Crystal record: NbTaSi (Ima2)

NbTaSi was built from HfTaSi (Ima2; itself made from Ta2Si by substitution) by replacing Hf by Nb.

How was it computed?
r2SCAN: meta-GGA DFT (VASP), gave the structure
MACE-MPA-0: machine-learned potential, relaxed for itself
WC: all-electron DFT with the Wu-Cohen GGA (FLEUR), at the r2SCAN geometry

Computing times, on virtual CPUs of a shared server
Method | k-points | One run
r2SCAN (VASP) | 9×9×9 | not given
r2SCAN (GPAW) | 9×9×9 | 2.8 min on 8 CPUs
WC (FLEUR) | 9×9×9 | not given
MACE-MPA-0 | n/a | under 1 s on 1 CPU
One run is the wall time to compute the 6-atom cell from scratch, at fixed geometry with those k-points, plus any analysis of its bands, orbitals and charges, which differs between methods.

The density of states is a broadened average over interpolated bands, and can be 20% or more from the value at the Fermi level itself.

Where are the atoms?
The crystal is orthorhombic (Ima2). Its primitive cell in POSCAR format:
NbTaSi
1.0
-2.5358 3.0918 3.0904
2.5358 -3.0918 3.0904
2.5358 3.0918 -3.0904
Si Nb Ta
2 2 2
Direct
0.251 0.251 0
0.251 0.751 0.5
0.4206 0.836 0.0846
0.7514 0.336 0.9154
0.751 0.6629 0.5881
0.0749 0.1629 0.4119

What does the calculation predict?
Formation energy (eV/atom): r2SCAN gives −0.618, MACE-MPA-0 gives −0.593
Volume per atom (Å³): r2SCAN gives 16.15, MACE-MPA-0 gives 16.23
Bulk modulus (GPa): MACE-MPA-0 gives 244
Density of states at E_F (states/eV per atom): r2SCAN gives 0.57, WC gives 0.63

It has no band gap in r2SCAN, and the states at the Fermi level are mainly Nb d and Ta d.

What is known of its stability?
At 0 K, MACE-MPA-0 finds no imaginary vibration in a supercell of 48 atoms.